Relaxed structures: HfZrS3Se

One point defect at a time was put into HfZrS3Se: S vacancy (site 2 of 3); Se interstitial. The perfect cell has 24 atoms. Its lattice was held, and the atoms relaxed.

A neutral S vacancy (site 2 of 3) in HfZrS3Se (P3m1), 24-atom cell, spin-polarized, relaxed in PBE+D3(BJ) (GPAW):
{"group": "P3m1", "cell": {"a": 7.288, "c": 11.639}, "sites": [["Hf", "1c", "2/3", "1/3", 0.9952], ["Hf", "3d", 0.1719, 0.3439, 0.9992], ["S", "1b", "1/3", "2/3", 0.1259], ["S", "1b", "1/3", "2/3", 0.6315], ["S", "3d", 0.0028, 0.5014, 0.8722], ["S", "3d", 0.3295, 0.1647, 0.1174], ["S", "3d", 0.3311, 0.1655, 0.6334], ["Se", "1a", 0, 0, 0.3662], ["Se", "3d", 0.5011, 0.0022, 0.3672], ["Zr", "1c", "2/3", "1/3", 0.5125], ["Zr", "3d", 0.1667, 0.3334, 0.509]]}

A neutral Se interstitial in HfZrS3Se (P3m1), 24-atom cell, relaxed in PBE+D3(BJ) (GPAW):
25
Lattice="7.2875 0 0 -3.6438 6.3112 0 0 0 11.6392" pbc="T T T"
Hf -1.717 5.152 0.047
S 1.923 0.975 1.435
S 5.569 0.954 1.401
S 0.121 4.082 1.434
S 3.733 4.084 1.425
Se -1.789 3.337 4.041
Se 1.98 3.52 4.043
Se 0.004 0.116 4.104
Se 3.804 0.168 4.134
Zr 0.23 2.384 5.43
Zr 3.673 2.362 5.657
Zr -1.763 5.426 5.702
Zr 1.847 5.622 6.027
S 1.761 1.261 7.052
S 0.014 4.27 7.118
S 3.802 4.341 7.192
S 4.254 0.973 7.64
Se 6.446 1.191 7.638
S 1.923 3.048 10.156
S -1.722 3.077 10.201
S -3.514 6.177 10.236
S 0.083 6.165 10.263
Hf 0.106 2.002 11.62
Hf 3.745 2.002 11.614
Hf 1.926 5.147 11.627
